Computed properties of LuCuGa (P63/mmc)

LuCuGa was modelled from LuCuSn (P63mc) by replacing Sn by Ga.

How was it computed?
r2SCAN: meta-GGA DFT, gave the structure
HSE06: hybrid DFT, relaxed for itself

Computing times, on virtual CPUs of a shared AMD EPYC server
Method | k-points | One run
r2SCAN | 11×11×6 | 61 s on 1 CPU
r2SCAN+SOC | 11×11×6 | 2.4 min on 8 CPUs
HSE06 | 9×9×5 | 62 s on 8 CPUs
HISS+SOC | 9×9×5 | 3.2 min on 16 CPUs
One run is the wall time to compute the 6-atom cell from scratch, at fixed geometry with those k-points, plus any analysis of its bands, orbitals and charges, which differs between methods.

A machine-learned potential finds that this structure, once disturbed, distorts and gains at least 21 meV per atom. The plasma energy is the unscreened one, from the bands' slopes on the Fermi surface, which was sampled on a fine grid of its own, and not on the k-mesh. It is not the plasmon's energy, which is shifted by transitions between bands. Among metals that have been measured, Drude fits to optical data mostly come within 10% of such values for simple and noble metals. They are up to about 40% lower for transition metals and their compounds, and lower still for strongly correlated ones. The mean over directions is a root mean square, and can be far from the value in any one direction: here the values in the basal plane and along c differ by a factor of up to 1.6. The product ρλ of resistivity and mean free path follows from the Fermi surface alone, which was sampled on a fine grid of its own, and not on the k-mesh. It assumes one mean free path λ for all electrons, and gives neither ρ nor λ by itself. The smaller it is, the less resistivity a thin film's or wire's surfaces add. As a guide to real films it is rough: among metals that have been measured, fits to resistivity against thickness match it for some, and are larger for most, at times tenfold. The mean over directions is a harmonic one, and can be far from the value in any one direction: here the values in the basal plane and along c differ by a factor of up to 2.6. HSE06 tends to make a metal's bands too wide and its moments too large, so a GGA is often nearer to measurement.

Where are the atoms?
{"space_group": "P63/mmc (No. 194)", "abc_angstrom": [4.272, 4.272, 6.785], "angles": [90, 90, 120], "sites": [["Cu", "2d", 0.6667, 0.3333, 0.25], ["Ga", "2c", 0.3333, 0.6667, 0.25], ["Lu", "2a", 0, 0, 0]]}

What does the calculation predict?
Property | Method and value
Formation energy (eV/atom) | r2SCAN gives −0.549, HSE06 gives −0.532
Volume per atom (Å³) | r2SCAN gives 17.88, HSE06 gives 18.47
Drude plasma energy (mean over directions), in eV | r2SCAN gives 5.60
Resistivity times mean free path, ρλ (mean over directions), in 10⁻¹⁶ Ω m² | r2SCAN gives 11.6

It has no band gap in r2SCAN. It has none in HSE06 or HISS+SOC either.

What is known of its stability?
At 0 K, PBEsol in a DFT program finds no imaginary vibration at the zone centre, though the machine-learned potential PET-OMAD-S finds it unstable, with imaginary vibration at the zone centre (down to 51i cm⁻¹).